Relaxed structures: Zn2PBr

In a sheet of Zn2PBr, every Br atom was replaced by Cl or I. Each began in the structure of Zn2PBr, and the atoms and the in-plane lattice relaxed within its symmetry.

A sheet of Zn2PCl, unstable to distortion according to a learned potential, relaxed in PBEsol (Quantum ESPRESSO):
4
Lattice="-1.96 -3.3949 0 3.9201 0 0 0 0 16.5624" pbc="T T F"
Cl 0 -2.263 6.584
Zn 1.96 -1.132 7.721
P 1.96 -1.132 9.972
Zn 0 -2.263 10.06

A sheet of Zn2PI, relaxed in PBEsol (Quantum ESPRESSO):
4
Lattice="-2.0063 -3.4751 0 4.0127 0 0 0 0 16.7248" pbc="T T F"
I 0 -2.317 6.413
Zn 2.006 -1.158 7.913
Zn 0 -2.317 10.227
P 2.006 -1.158 10.163

A sheet of Zn2PCl, held on the lattice of Zn2PBr, relaxed in PBEsol (Quantum ESPRESSO):
4
Lattice="-1.9769 -3.4241 0 3.9538 0 0 0 0 16.682" pbc="T T F"
Cl 0 -2.283 6.641
Zn 1.977 -1.141 7.765
P 1.977 -1.141 10.016
Zn 0 -2.283 10.093
